Relaxed structures: MgLa2Pd3As4

One point defect at a time was put into MgLa2Pd3As4: Pd vacancy (4-fold site); La vacancy. The perfect cell has 40 atoms. Its lattice was held, and the atoms relaxed.

MgLa2Pd3As4 (P-4m2), relaxed in r2SCAN:
{"group": "P-4m2", "cell": {"a": 4.407, "c": 10.473}, "sites": [["As", "1c", 0.5, 0.5, 0.5], ["As", "1d", 0, 0, 0.5], ["As", "2g", 0, 0.5, 0.8562], ["La", "2g", 0, 0.5, 0.2649], ["Mg", "1a", 0, 0, 0], ["Pd", "1b", 0.5, 0.5, 0], ["Pd", "2g", 0, 0.5, 0.6158]]}

MgLa2Pd3As4 (P-4m2), relaxed in PBEsol:
{"group": "P-4m2", "cell": {"a": 4.358, "c": 10.387}, "sites": [["As", "1c", 0.5, 0.5, 0.5], ["As", "1d", 0, 0, 0.5], ["As", "2g", 0, 0.5, 0.8562], ["La", "2g", 0, 0.5, 0.2633], ["Mg", "1a", 0, 0, 0], ["Pd", "1b", 0.5, 0.5, 0], ["Pd", "2g", 0, 0.5, 0.6178]]}

A neutral Pd vacancy (4-fold site) in MgLa2Pd3As4 (P-4m2), 40-atom cell, relaxed in r2SCAN:
{"group": "I-4m2", "cell": {"a": 8.814, "c": 20.947}, "sites": [["As", "2c", 0, 0.5, 0.25], ["As", "2d", 0, 0.5, 0.75], ["As", "4e", 0, 0, 0.2497], ["As", "8h", 0.2494, 0.2506, 0.25], ["As", "8i", 0, 0.248, 0.0719], ["As", "8i", 0, 0.2493, 0.5724], ["La", "8i", 0, 0.25, 0.8671], ["La", "8i", 0, 0.2523, 0.3675], ["Mg", "8g", 0.2497, 0.2497, 0.5], ["Pd", "2b", 0, 0, 0.5], ["Pd", "4f", 0, 0.5, 0.5007], ["Pd", "8i", 0, 0.2499, 0.6927], ["Pd", "8i", 0, 0.2507, 0.1924]]}

A neutral Pd vacancy (4-fold site) in MgLa2Pd3As4 (P-4m2), 40-atom cell, relaxed in PBEsol:
{"group": "I-4m2", "cell": {"a": 8.717, "c": 20.775}, "sites": [["As", "2c", 0, 0.5, 0.25], ["As", "2d", 0, 0.5, 0.75], ["As", "4e", 0, 0, 0.2495], ["As", "8h", 0.2493, 0.2507, 0.25], ["As", "8i", 0, 0.2467, 0.0717], ["As", "8i", 0, 0.2495, 0.5726], ["La", "8i", 0, 0.25, 0.868], ["La", "8i", 0, 0.2521, 0.368], ["Mg", "8g", 0.2493, 0.2493, 0.5], ["Pd", "2b", 0, 0, 0.5], ["Pd", "4f", 0, 0.5, 0.5001], ["Pd", "8i", 0, 0.2498, 0.6919], ["Pd", "8i", 0, 0.2509, 0.1912]]}

A neutral La vacancy in MgLa2Pd3As4 (P-4m2), 40-atom cell, relaxed in r2SCAN:
39
Lattice="0 8.8143 0 -8.8143 0 0 4.4072 4.4072 10.4734" pbc="T T T"
Pd -6.545 6.611 0
Pd -2.27 6.611 0
Mg 0 0.184 0.159
Mg 0 4.223 0.159
As -6.559 4.422 1.508
As -2.256 4.422 1.508
As -6.559 8.8 1.508
As -2.256 8.8 1.508
La -4.407 6.611 2.744
La -4.407 2.204 2.753
La 0 6.611 2.767
Pd -6.588 4.416 4.028
Pd -2.227 4.416 4.028
Pd -6.588 8.805 4.028
Pd -2.227 8.805 4.028
As -6.609 2.204 5.209
As -2.205 2.204 5.209
As 0 4.392 5.183
As -2.198 6.611 5.227
As 2.198 6.611 5.227
As 0 8.83 5.183
As -4.407 4.374 5.264
As -4.407 8.848 5.264
Pd -4.407 6.611 6.441
Pd 0 6.611 6.419
Pd 0 11.018 6.446
Pd -4.407 11.018 6.539
La -2.213 4.394 7.698
La 2.213 4.394 7.698
La -2.213 8.827 7.698
La 2.213 8.827 7.698
As -4.407 6.611 8.948
As 0 6.611 8.918
As 0 11.018 8.935
As -4.407 11.018 9.088
Pd -2.113 6.611 10.383
Pd 2.113 6.611 10.383
Mg 0 8.82 10.461
Mg 0 13.215 10.461

A neutral La vacancy in MgLa2Pd3As4 (P-4m2), 40-atom cell, relaxed in PBEsol:
39
Lattice="0 8.7165 0 -8.7165 0 0 4.3583 4.3583 10.3874" pbc="T T T"
Pd -6.488 6.537 0.007
Pd -2.229 6.537 0.007
Mg 0 0.149 0.135
Mg 0 4.209 0.135
As -6.489 4.365 1.497
As -2.227 4.365 1.497
As -6.489 8.71 1.497
As -2.227 8.71 1.497
La -4.358 2.179 2.724
La -4.358 6.537 2.715
La 0 6.537 2.741
Pd -6.511 4.368 3.971
Pd -2.206 4.368 3.971
Pd -6.511 8.707 3.971
Pd -2.206 8.707 3.971
As 0 4.343 5.138
As 0 8.732 5.138
As -6.534 2.179 5.168
As -2.182 2.179 5.168
As -4.358 4.328 5.225
As -2.176 6.537 5.188
As 2.176 6.537 5.188
As -4.358 8.747 5.225
Pd -4.358 6.537 6.411
Pd 0 6.537 6.381
Pd 0 10.896 6.412
Pd -4.358 10.896 6.498
La -2.184 4.347 7.647
La 2.184 4.347 7.647
La -2.184 8.728 7.647
La 2.184 8.728 7.647
As 0 6.537 8.842
As -4.358 6.537 8.877
As 0 10.896 8.868
As -4.358 10.896 9.004
Pd -2.1 6.537 10.308
Pd 2.1 6.537 10.308
Mg 0 4.357 10.372
Mg 0 8.718 10.372
